Relaxed structures: Mg6AuAg

One point defect at a time was put into Mg6AuAg: Ag vacancy; Au vacancy; Mg-on-Au antisite. The perfect cell has 32 atoms. Its lattice was held, and the atoms relaxed.

Mg6AuAg (P4/mmm), relaxed in PBEsol (Quantum ESPRESSO):
{"group": "P4/mmm", "cell": {"a": 4.258, "c": 8.438}, "sites": [["Ag", "1c", 0.5, 0.5, 0], ["Au", "1d", 0.5, 0.5, 0.5], ["Mg", "1a", 0, 0, 0], ["Mg", "1b", 0, 0, 0.5], ["Mg", "4i", 0, 0.5, 0.2547]]}

A neutral Ag vacancy in Mg6AuAg (P4/mmm), 32-atom cell, relaxed in PBEsol (Quantum ESPRESSO):
{"group": "I4/mmm", "cell": {"a": 8.515, "c": 16.876}, "sites": [["Ag", "2b", 0, 0, 0.5], ["Ag", "4c", 0, 0.5, 0], ["Au", "4d", 0, 0.5, 0.25], ["Au", "4e", 0, 0, 0.2442], ["Mg", "8f", 0.25, 0.25, 0.25], ["Mg", "8h", 0.242, 0.242, 0.5], ["Mg", "16n", 0, 0.2475, 0.3703], ["Mg", "16n", 0, 0.2548, 0.1272]]}

A neutral Au vacancy in Mg6AuAg (P4/mmm), 32-atom cell, relaxed in PBEsol (Quantum ESPRESSO):
{"group": "I4/mmm", "cell": {"a": 8.515, "c": 16.876}, "sites": [["Ag", "4d", 0, 0.5, 0.25], ["Ag", "4e", 0, 0, 0.2574], ["Au", "2a", 0, 0, 0], ["Au", "4c", 0, 0.5, 0], ["Mg", "8f", 0.25, 0.25, 0.25], ["Mg", "8h", 0.2376, 0.2376, 0], ["Mg", "16n", 0, 0.2472, 0.1267], ["Mg", "16n", 0, 0.2556, 0.378]]}

A neutral Mg-on-Au antisite in Mg6AuAg (P4/mmm), 32-atom cell, relaxed in PBEsol (Quantum ESPRESSO):
{"group": "I4/mmm", "cell": {"a": 8.515, "c": 16.876}, "sites": [["Ag", "4d", 0, 0.5, 0.25], ["Ag", "4e", 0, 0, 0.2537], ["Au", "2a", 0, 0, 0], ["Au", "4c", 0, 0.5, 0], ["Mg", "2b", 0, 0, 0.5], ["Mg", "8f", 0.25, 0.25, 0.25], ["Mg", "8h", 0.2416, 0.2416, 0], ["Mg", "16n", 0, 0.2469, 0.1252], ["Mg", "16n", 0, 0.2589, 0.3752]]}
